Orthorhombic Ti3Ir2NiIn2Al from first principles

The starting structure is a calculated one from the Open Quantum Materials Database.

We optimised the atoms and lattice with plane-wave r2SCAN in our DFT code, keeping the symmetry. We then ran the hybrid HSE06 (our DFT code) on the result. For comparison we relaxed it with PBEsol (our DFT code) and the machine-learned potential PET-OMat-S.

Computing times, on virtual CPUs of a shared AMD EPYC server
Method | k-points | One run
r2SCAN (our DFT code) | 10×5×5 | 94 s on 1 CPU
r2SCAN (VASP) | 10×5×5 | not given
PBEsol (our DFT code) | 10×5×5 | 67 s on 1 CPU
r2SCAN-L (VASP) | 10×5×5 | not given
r2SCAN+rVV10 (our DFT code) | 10×5×5 | 62 s on 1 CPU
HSE06 (our DFT code) | 10×5×5 | 2 min on 6 CPUs
HSE12 (our DFT code) | 10×5×5 | 1.8 min on 6 CPUs
PET-OMat-S | n/a | under 1 s on 1 CPU
One run is the wall time to compute the 9-atom cell from scratch, at fixed geometry with those k-points, plus any analysis of its bands, orbitals and charges, which differs between methods.

The properties listed below are for a state with no moment on Ni. HSE06 tends to make a metal's bands too wide and its moments too large, so a GGA is often nearer to measurement. The density of states is a broadened average over interpolated bands, and can be 20% or more from the value at the Fermi level itself.

The crystal is orthorhombic (Amm2). Its primitive cell in POSCAR format:
Ti3Ir2NiIn2Al
1.0
3.0695 0 0
0 6.3462 3.673
0 -6.3462 3.673
Al Ti Ni In Ir
1 3 1 2 2
Direct
0.5 0.3237 0.3237
0 0 0
0 0.5867 0.203
0 0.203 0.5867
0 0.5671 0.5671
0.5 0.8619 0.5983
0.5 0.5983 0.8619
0.5 0.2682 0.9436
0.5 0.9436 0.2682

Property | r2SCAN | HSE06 | PBEsol | PET-OMat-S
Formation energy (eV/atom) | −0.669 | n/a | −0.603 | −0.580
Volume per atom (Å³) | 15.90 | n/a | 15.62 | 16.25
Bulk modulus (GPa) | n/a | n/a | 169 | 142
Density of states at E_F (states/eV per atom) | 0.26 | 0.11 | 0.43 | n/a
Shear modulus (GPa) | n/a | n/a | 78 | 66
Debye temperature from elasticity (K) | n/a | n/a | 372 | 344
Highest phonon at Γ (cm⁻¹) | n/a | n/a | 369 | 358

It has no band gap in r2SCAN. It has none in HSE06 or HSE12 either.

At 0 K, PBEsol finds no imaginary vibration at the zone centre.